Computed properties of WTiSSe3 (C2/m)

This crystal was built from WMoSSe3 (C2/m; itself made from WSe2 by substitution) by replacing Mo by Ti.

Method
VASP relaxed the cell in r2SCAN+D3(BJ), with PBE PAW potentials (S, Ti_sv, Se, W_sv), a 450 eV cutoff, Gaussian smearing of 0.1 eV. A copy was also relaxed with rev-vdW-DF2 (VASP).

Computing times, on virtual CPUs of a shared Intel Xeon server
Method | k-points | One run
r2SCAN+D3(BJ) (VASP) | 9×6×9 | 4.3 min on 16 CPUs
rev-vdW-DF2 (VASP) | 9×6×9 | 3.8 min on 16 CPUs
One run is the wall time to compute the 12-atom cell from scratch, at fixed geometry with those k-points, plus any analysis of its bands, orbitals and charges, which differs between methods.

The formation energy's elemental references include the S8 molecule. The density of states is a broadened average over interpolated bands, and can be 20% or more from the value at the Fermi level itself.

Structure
{"space_group": "C2/m (No. 12)", "abc_angstrom": [26.148, 3.317, 5.838], "angles": [90, 102.4, 90], "sites": [["S", "4i", 0.3161, 0, 0.6565], ["Se", "4i", 0.0618, 0, 0.7236], ["Se", "4i", 0.8073, 0, 0.152], ["Se", "4i", 0.5627, 0, 0.2271], ["Ti", "4i", 0.3725, 0, 0.0593], ["W", "4i", 0.1272, 0, 0.4592]]}

Properties
Method | Formation energy (eV/atom) | Volume per atom (Å³) | Density of states within 0.4 eV of E_F (states/eV per atom)
r2SCAN+D3(BJ) | −0.888 | 20.61 | 0.50
rev-vdW-DF2 | −0.812 | 20.56 | 0.61

It has no band gap in r2SCAN+D3(BJ), and the states at the Fermi level are mainly W d and Ti d.